Relaxed structures: Ge2STe

Superlattices of Ge2STe and Ge2SSe were built with (100) interfaces. Each has n planes of Te and then n of Se, and n was varied. Indices refer to the conventional cell of the ordered crystal (Cm). Each stands free: its atoms and lattice relaxed, so the two kinds of layer share one in-plane lattice. The two pure crystals are given unstrained, in the same structure.

Ge4S2TeSe (Pm), 1 + 1 superlattice, relaxed in PBEsol (GPAW):
{"group": "Pm", "cell": {"a": 6.729, "b": 3.909, "c": 6.981, "beta": 109.14}, "sites": [["Ge", "1a", 0.5238, 0, 0.5024], ["Ge", "1a", 0.9923, 0, 0.0084], ["Ge", "1b", 0.5133, 0.5, 0.0174], ["Ge", "1b", 0.9702, 0.5, 0.4892], ["S", "1a", 0.74, 0, 0.2147], ["S", "1b", 0.7374, 0.5, 0.7049], ["Se", "1b", 0.2389, 0.5, 0.2158], ["Te", "1a", 0.242, 0, 0.7212]]}

Ge4S2TeSe (Pm), 2 + 2 superlattice, relaxed in PBEsol (GPAW):
{"group": "Pm", "cell": {"a": 6.705, "b": 3.906, "c": 13.361, "beta": 99.06}, "sites": [["Ge", "1a", 0.2562, 0, 0.7488], ["Ge", "1a", 0.4828, 0, 0.5076], ["Ge", "1a", 0.7726, 0, 0.2401], ["Ge", "1a", 0.981, 0, 0.9935], ["Ge", "1b", 0.0207, 0.5, 0.5054], ["Ge", "1b", 0.2193, 0.5, 0.2528], ["Ge", "1b", 0.5065, 0.5, 0.9866], ["Ge", "1b", 0.7409, 0.5, 0.7487], ["S", "1a", 0.1398, 0, 0.4058], ["S", "1a", 0.6301, 0, 0.888], ["S", "1b", 0.3862, 0.5, 0.6516], ["S", "1b", 0.88, 0.5, 0.1349], ["Se", "1a", 0.8839, 0, 0.644], ["Se", "1b", 0.1305, 0.5, 0.8905], ["Te", "1a", 0.3785, 0, 0.1386], ["Te", "1b", 0.6331, 0.5, 0.3889]]}

Ge4S2TeSe (Pm), 3 + 3 superlattice, relaxed in PBEsol (GPAW):
{"group": "Pm", "cell": {"a": 6.709, "b": 3.907, "c": 19.785, "beta": 90.52}, "sites": [["Ge", "1a", 0.0211, 0, 0.4948], ["Ge", "1a", 0.3073, 0, 0.6633], ["Ge", "1a", 0.3428, 0, 0.1712], ["Ge", "1a", 0.6601, 0, 0.3317], ["Ge", "1a", 0.6924, 0, 0.8417], ["Ge", "1a", 0.9845, 0, 0.007], ["Ge", "1b", 0.136, 0.5, 0.8339], ["Ge", "1b", 0.1746, 0.5, 0.3322], ["Ge", "1b", 0.48, 0.5, 0.4923], ["Ge", "1b", 0.51, 0.5, 0.0112], ["Ge", "1b", 0.8218, 0.5, 0.1693], ["Ge", "1b", 0.8575, 0.5, 0.6694], ["S", "1a", 0.0025, 0, 0.7374], ["S", "1a", 0.3357, 0, 0.3969], ["S", "1a", 0.6664, 0, 0.077], ["S", "1b", 0.1706, 0.5, 0.5612], ["S", "1b", 0.5009, 0.5, 0.2362], ["S", "1b", 0.8342, 0.5, 0.9102], ["Se", "1a", 0.0001, 0, 0.2385], ["Se", "1b", 0.1648, 0.5, 0.0753], ["Se", "1b", 0.8353, 0.5, 0.4014], ["Te", "1a", 0.3321, 0, 0.9103], ["Te", "1a", 0.6693, 0, 0.5709], ["Te", "1b", 0.5001, 0.5, 0.7408]]}
